Relaxed structures: La4As2SbBi

One point defect at a time was put into La4As2SbBi: La vacancy (next to 3 As, 1 Bi and 2 Sb); La vacancy (next to 3 As, 2 Bi and 1 Sb); H interstitial. The perfect cell has 32 atoms. Its lattice was held, and the atoms relaxed.

A neutral La vacancy (next to 3 As, 1 Bi and 2 Sb) in La4As2SbBi (P2/m), 32-atom cell, relaxed in r2SCAN:
31
Lattice="5.2154 0 7.4323 -7.8204 9.0325 0.0017 -7.8204 -9.0325 0.0017" pbc="T T T"
Sb -11.763 -2.243 0.025
Sb -4.025 -2.223 0.046
Sb -11.763 2.243 0.025
Sb -4.025 2.223 0.046
Bi -7.89 -4.517 0.05
Bi -0.081 0 0.057
Bi -7.89 4.517 0.05
La -2.69 -4.546 2.009
La -10.537 0 2.031
La -2.69 4.546 2.009
La -6.596 -6.823 2.092
La -6.542 -2.296 2.068
La -2.662 0 2.102
La -6.542 2.296 2.068
La -6.596 6.823 2.092
As -9.168 -2.232 3.712
As -12.935 0 3.664
As -9.168 2.232 3.712
As -5.293 -4.508 3.759
As -1.446 -2.344 3.753
As -5.265 0 3.785
As -1.446 2.344 3.753
As -5.293 4.508 3.759
La -3.996 -2.336 5.423
La -3.996 2.336 5.423
La -4.001 -6.821 5.469
La -0.093 -4.501 5.491
La -7.866 0 5.5
La -0.093 4.501 5.491
La -4.001 6.821 5.469
Bi -0.474 0 6.285

A neutral La vacancy (next to 3 As, 1 Bi and 2 Sb) in La4As2SbBi (P2/m), 32-atom cell, relaxed in PBEsol:
31
Lattice="5.1314 0 7.3309 -7.6929 8.8808 0.0006 -7.6929 -8.8808 0.0006" pbc="T T T"
Sb -3.985 -2.148 0.019
Sb -3.985 2.148 0.019
Bi -7.757 -4.45 0.066
Sb -11.571 -2.204 0.053
Bi -0.07 0 0.075
Sb -11.571 2.204 0.053
Bi -7.757 4.45 0.066
La -2.656 -4.436 1.99
La -6.434 -2.259 2.047
La -10.32 0 2.012
La -2.643 0 2.047
La -6.434 2.259 2.047
La -2.656 4.436 1.99
La -6.462 -6.707 2.081
La -6.462 6.707 2.081
As -12.702 0 3.624
As -5.195 -4.411 3.728
As -1.405 -2.256 3.729
As -9.019 -2.216 3.68
As -5.2 0 3.721
As -9.019 2.216 3.68
As -1.405 2.256 3.729
As -5.195 4.411 3.728
La -3.936 -6.692 5.412
La -0.066 -4.426 5.447
La -3.922 -2.239 5.399
La -7.742 0 5.432
La -3.922 2.239 5.399
La -0.066 4.426 5.447
La -3.936 6.692 5.412
Bi -0.602 0 5.73

A neutral La vacancy (next to 3 As, 2 Bi and 1 Sb) in La4As2SbBi (P2/m), 32-atom cell, relaxed in r2SCAN:
31
Lattice="5.2154 0 7.4323 -7.8204 9.0325 0.0017 -7.8204 -9.0325 0.0017" pbc="T T T"
Bi -7.807 -0.011 0.026
Sb -11.862 2.258 0.011
Bi -7.807 4.528 0.026
Bi -7.729 -8.798 0.068
Bi -7.729 -4.751 0.068
La -2.672 -4.502 1.974
La -6.476 -2.319 1.995
La -10.493 -0.015 1.975
La -2.606 0.045 1.989
La -6.497 2.258 1.997
La -2.606 4.471 1.989
La -6.476 6.835 1.995
As -9.112 -2.285 3.701
As -1.292 -2.232 3.699
As -5.212 -0.017 3.72
As -9.128 2.258 3.674
As -5.212 4.534 3.72
As -5.138 -4.385 3.793
As -1.511 2.258 3.833
As -5.138 8.901 3.793
La -4.001 -6.774 5.295
La -7.78 -4.551 5.375
La -7.81 -0.015 5.408
La 0.04 0.035 5.374
La -7.81 4.531 5.408
La -3.895 -2.255 5.454
La -3.974 2.258 5.483
La -3.895 6.772 5.454
Sb -6.51 -2.284 7.42
Sb 1.31 -2.232 7.418
Sb 1.306 2.258 7.407

A neutral La vacancy (next to 3 As, 2 Bi and 1 Sb) in La4As2SbBi (P2/m), 32-atom cell, relaxed in PBEsol:
31
Lattice="5.1314 0 7.3309 -7.6929 8.8808 0.0006 -7.6929 -8.8808 0.0006" pbc="T T T"
Bi -7.677 -0.012 0.021
Sb -11.738 2.22 0.032
Bi -7.677 4.452 0.021
Bi -7.544 -8.53 0.122
Bi -7.544 -4.791 0.122
La -2.624 -4.424 1.939
La -10.317 -0.016 1.94
La -6.373 -2.282 1.961
La -2.571 0.042 1.965
La -6.382 2.22 1.975
La -2.571 4.398 1.965
La -6.373 6.723 1.961
As -8.97 -2.244 3.641
As -1.277 -2.196 3.641
As -8.977 2.22 3.612
As -5.062 -4.325 3.725
As -5.119 -0.034 3.672
As -5.119 4.474 3.672
As -5.062 8.766 3.725
As -1.499 2.22 3.784
La -3.938 -6.661 5.203
La -7.66 -4.474 5.296
La -7.678 -0.021 5.311
La 0.033 0.034 5.295
La -7.678 4.461 5.311
La -3.822 -2.244 5.385
La -3.936 2.22 5.416
La -3.822 6.684 5.385
Sb -6.406 -2.249 7.309
Sb 1.287 -2.191 7.308
Sb 1.291 2.22 7.301

A neutral H interstitial in La4As2SbBi (P2/m), 32-atom cell, relaxed in r2SCAN:
33
Lattice="5.2154 0 7.4323 -7.8204 9.0325 0.0017 -7.8204 -9.0325 0.0017" pbc="T T T"
Sb -3.868 -2.353 0.012
Sb -11.689 -2.3 0.014
Bi -7.826 -0.046 0.005
Bi -7.826 4.425 0.005
La -2.559 -0.075 1.945
La -2.559 4.455 1.945
La -6.293 -6.843 2.017
La -6.49 -2.317 1.964
La -10.494 0.071 2.011
La -6.428 2.19 1.958
La -10.494 4.309 2.011
La -6.49 6.696 1.964
H -11.721 2.19 2.813
As -9.114 -2.308 3.685
As -1.294 -2.345 3.683
As -5.146 -0.078 3.672
As -8.937 2.19 3.728
As -1.223 2.19 3.68
As -5.146 4.457 3.672
As -5.263 -4.452 3.757
As -5.263 8.832 3.757
La -3.879 -6.843 5.272
La -7.786 -4.561 5.449
La -3.889 -2.32 5.436
La -7.756 -0.082 5.407
La 0.034 -0.092 5.447
La -3.85 2.19 5.377
La -7.756 4.461 5.407
La -3.889 6.699 5.436
Sb -6.458 2.19 7.258
Bi -2.549 -4.627 7.398
Bi -10.37 -0.026 7.4
Sb 1.381 2.19 7.377

A neutral H interstitial in La4As2SbBi (P2/m), 32-atom cell, relaxed in PBEsol:
33
Lattice="5.1314 0 7.3309 -7.6929 8.8808 0.0006 -7.6929 -8.8808 0.0006" pbc="T T T"
Sb -11.496 -2.265 0.01
Sb -3.803 -2.31 0.009
Bi -7.697 -0.047 0.004
Bi -7.697 4.352 0.004
La -6.38 -2.281 1.941
La -2.522 -0.071 1.925
La -6.324 2.153 1.936
La -2.522 4.377 1.925
La -6.38 6.587 1.941
La -6.207 -6.728 1.987
La -2.621 -4.627 1.982
La -10.314 0.052 1.982
H -11.52 2.153 2.748
As -8.963 -2.272 3.629
As -1.27 -2.303 3.629
As -5.067 -0.079 3.625
As -1.204 2.153 3.627
As -5.067 4.385 3.625
As -5.168 -4.394 3.7
As -8.803 2.153 3.676
As -5.168 8.7 3.7
La -3.815 -6.728 5.21
La -7.63 -0.083 5.331
La -3.788 2.153 5.301
La -7.63 4.389 5.331
La -7.658 -4.487 5.368
La -3.824 -2.284 5.356
La 0.035 -0.088 5.368
La -3.824 6.589 5.356
Sb -6.353 2.153 7.169
Bi -2.51 -4.549 7.299
Bi -10.203 -0.026 7.3
Sb 1.359 2.153 7.278
